YAlNAs (P3m1)

This crystal was built from GaAlNAs (P3m1; itself made from AlAs by substitution) by replacing Ga by Y.

How was it computed?
We optimised the atoms and lattice with plane-wave PBEsol, keeping the symmetry. We then ran the hybrid HSE06 on the result. For comparison we relaxed it with the machine-learned potential MACE-MPA-0 and r2SCAN.

Computing times, on virtual CPUs of a shared Intel Xeon (Granite Rapids) server
Method | k-points | One run
PBEsol | 13×13×7 | 64 s on 1 CPU
r2SCAN | 13×13×7 | 78 s on 1 CPU
HSE06 | 7×7×4 | 2.7 min on 1 CPU
MACE-MPA-0 | n/a | under 1 s on 1 CPU
One run is the wall time to compute the 4-atom cell from scratch, at fixed geometry with those k-points, plus any analysis of its bands, orbitals and charges, which differs between methods.

The HSE06 k-mesh misses a band edge, which was reached by a step of 0.14 eV along the PBEsol bands.

Where are the atoms?
data_YAlNAs
_symmetry_space_group_name_H-M 'P3m1'
_symmetry_Int_Tables_number 156
_cell_length_a 3.912
_cell_length_b 3.912
_cell_length_c 6.042
_cell_angle_alpha 90
_cell_angle_beta 90
_cell_angle_gamma 120
loop_
_atom_site_label
_atom_site_fract_x
_atom_site_fract_y
_atom_site_fract_z
N1 0.6667 0.3333 0.8647
Al1 0.6667 0.3333 0.5544
Y1 0.3333 0.6667 0.9266
As1 0.3333 0.6667 0.4063

Y has 3 N at 2.29 Å; Al has 3 As at 2.43 and 1 N at 1.87 Å.

What does the calculation predict?
Property | Method and value
Band gap (eV) | PBEsol gives 1.62, HSE06 gives 2.43, r2SCAN gives 2.06
Formation energy (eV/atom) | PBEsol gives −1.126, MACE-MPA-0 gives −1.113, r2SCAN gives −1.319
Volume per atom (Å³) | PBEsol gives 20.01, MACE-MPA-0 gives 20.69, r2SCAN gives 20.33
Bulk modulus (GPa) | MACE-MPA-0 gives 80
Harmonic-mean electron mass (m_e) | PBEsol gives 0.833
Harmonic-mean hole mass (m_e) | PBEsol gives 0.30

In PBEsol the gap is indirect; the valence edge is mainly As p; the conduction edge is mainly Y d.

What is known of its stability?
At 0 K, PBEsol finds no imaginary vibration at the zone centre.